Relaxed structures: WPt12

Films of WPt12 with (001) faces were cut to different thicknesses. Each has the bulk's composition, and bare surfaces. The in-plane lattice was held at the bulk's, and all atoms relaxed.

WPt12 (Im-3), relaxed in PBEsol:
{"group": "Im-3", "cell": {"a": 7.395}, "sites": [["Pt", "24g", 0, 0.3075, 0.1849], ["W", "2a", 0, 0, 0]]}

The (001) surface of WPt12 (Im-3), 3.7 Å film, relaxed in r2SCAN:
13
Lattice="7.4368 0 0 0 7.4368 0 0 0 15.847" pbc="T T F"
Pt 3.718 1.399 6.626
Pt 3.718 6.038 6.626
Pt 1.31 0 6.656
Pt 6.127 0 6.656
Pt 1.443 2.414 7.924
Pt 5.994 2.414 7.924
W 3.718 3.718 7.924
Pt 1.443 5.023 7.924
Pt 5.994 5.023 7.924
Pt 1.31 0 9.191
Pt 6.127 0 9.191
Pt 3.718 1.399 9.221
Pt 3.718 6.038 9.221

The (001) surface of WPt12 (Im-3), 3.7 Å film, relaxed in PBEsol:
13
Lattice="7.3952 0 0 0 7.3952 0 0 0 15.847" pbc="T T F"
Pt 3.698 1.38 6.63
Pt 3.698 6.015 6.63
Pt 1.305 0 6.655
Pt 6.09 0 6.655
Pt 1.428 2.39 7.924
Pt 5.967 2.39 7.924
W 3.698 3.698 7.924
Pt 1.428 5.005 7.924
Pt 5.967 5.005 7.924
Pt 1.305 0 9.192
Pt 6.09 0 9.192
Pt 3.698 1.38 9.217
Pt 3.698 6.015 9.217

The (001) surface of WPt12 (Im-3), 7.4 Å film, relaxed in r2SCAN:
26
Lattice="7.4368 0 0 0 7.4368 0 0 0 19.5446" pbc="T T F"
Pt 1.337 0 6.741
Pt 6.099 0 6.741
Pt 3.718 1.392 6.771
Pt 3.718 6.044 6.771
Pt 1.428 2.38 7.775
Pt 6.008 2.38 7.775
Pt 1.428 5.057 7.775
Pt 6.008 5.057 7.775
W 3.718 3.718 7.869
Pt 1.371 0 9.475
Pt 6.066 0 9.475
Pt 3.718 1.384 9.472
Pt 3.718 6.052 9.472
Pt 0 2.334 10.072
Pt 2.348 3.718 10.069
Pt 5.089 3.718 10.069
Pt 0 5.103 10.072
W 0 0 11.676
Pt 2.29 1.339 11.77
Pt 5.147 1.339 11.77
Pt 2.29 6.098 11.77
Pt 5.147 6.098 11.77
Pt 0 2.326 12.773
Pt 2.381 3.718 12.804
Pt 5.056 3.718 12.804
Pt 0 5.111 12.773

The (001) surface of WPt12 (Im-3), 7.4 Å film, relaxed in PBEsol:
26
Lattice="7.3952 0 0 0 7.3952 0 0 0 19.5446" pbc="T T F"
Pt 1.325 0 6.751
Pt 6.07 0 6.751
Pt 3.698 1.367 6.768
Pt 3.698 6.029 6.768
Pt 1.418 2.359 7.813
Pt 5.977 2.359 7.813
Pt 1.418 5.036 7.813
Pt 5.977 5.036 7.813
W 3.698 3.698 7.868
Pt 3.698 1.389 9.439
Pt 3.698 6.006 9.439
Pt 1.367 0 9.463
Pt 6.029 0 9.463
Pt 0 2.309 10.105
Pt 2.331 3.698 10.082
Pt 5.064 3.698 10.082
Pt 0 5.087 10.105
W 0 0 11.676
Pt 2.279 1.338 11.731
Pt 5.116 1.338 11.731
Pt 2.279 6.057 11.731
Pt 5.116 6.057 11.731
Pt 0 2.331 12.776
Pt 2.373 3.698 12.793
Pt 5.022 3.698 12.793
Pt 0 5.064 12.776

The (001) surface of WPt12 (Im-3), 11.1 Å film, relaxed in r2SCAN:
39
Lattice="7.4368 0 0 0 7.4368 0 0 0 23.2422" pbc="T T F"
Pt 1.329 0 6.689
Pt 6.108 0 6.689
Pt 3.718 1.384 6.734
Pt 3.718 6.053 6.734
Pt 1.415 2.378 7.792
Pt 6.022 2.378 7.792
Pt 1.415 5.058 7.792
Pt 6.022 5.058 7.792
W 3.718 3.718 7.898
Pt 1.375 0 9.369
Pt 6.062 0 9.369
Pt 3.718 1.432 9.38
Pt 3.718 6.005 9.38
Pt 2.334 3.718 10.112
Pt 5.103 3.718 10.112
Pt 0 2.313 10.222
Pt 0 5.124 10.222
W 0 0 11.621
Pt 2.245 1.399 11.621
Pt 5.192 1.399 11.621
Pt 2.245 6.037 11.621
Pt 5.192 6.037 11.621
Pt 0 2.313 13.02
Pt 0 5.124 13.02
Pt 2.334 3.718 13.13
Pt 5.103 3.718 13.13
Pt 1.375 0 13.874
Pt 6.062 0 13.874
Pt 3.718 1.432 13.862
Pt 3.718 6.005 13.862
W 3.718 3.718 15.344
Pt 1.415 2.378 15.45
Pt 6.022 2.378 15.45
Pt 1.415 5.058 15.45
Pt 6.022 5.058 15.45
Pt 3.718 1.384 16.509
Pt 3.718 6.053 16.509
Pt 1.329 0 16.554
Pt 6.108 0 16.554

The (001) surface of WPt12 (Im-3), 11.1 Å film, relaxed in PBEsol:
39
Lattice="7.3952 0 0 0 7.3952 0 0 0 23.2422" pbc="T T F"
Pt 1.319 0 6.711
Pt 6.077 0 6.711
Pt 3.698 1.361 6.753
Pt 3.698 6.034 6.753
Pt 1.405 2.36 7.831
Pt 5.99 2.36 7.831
Pt 1.405 5.035 7.831
Pt 5.99 5.035 7.831
W 3.698 3.698 7.9
Pt 1.37 0 9.376
Pt 6.026 0 9.376
Pt 3.698 1.426 9.382
Pt 3.698 5.969 9.382
Pt 2.324 3.698 10.132
Pt 5.071 3.698 10.132
Pt 0 2.298 10.233
Pt 0 5.097 10.233
W 0 0 11.621
Pt 2.24 1.39 11.621
Pt 5.155 1.39 11.621
Pt 2.24 6.005 11.621
Pt 5.155 6.005 11.621
Pt 0 2.298 13.009
Pt 0 5.097 13.009
Pt 2.324 3.698 13.11
Pt 5.071 3.698 13.11
Pt 1.37 0 13.867
Pt 6.026 0 13.867
Pt 3.698 1.426 13.86
Pt 3.698 5.969 13.86
W 3.698 3.698 15.342
Pt 1.405 2.36 15.411
Pt 5.99 2.36 15.411
Pt 1.405 5.035 15.411
Pt 5.99 5.035 15.411
Pt 1.319 0 16.531
Pt 6.077 0 16.531
Pt 3.698 1.361 16.489
Pt 3.698 6.034 16.489
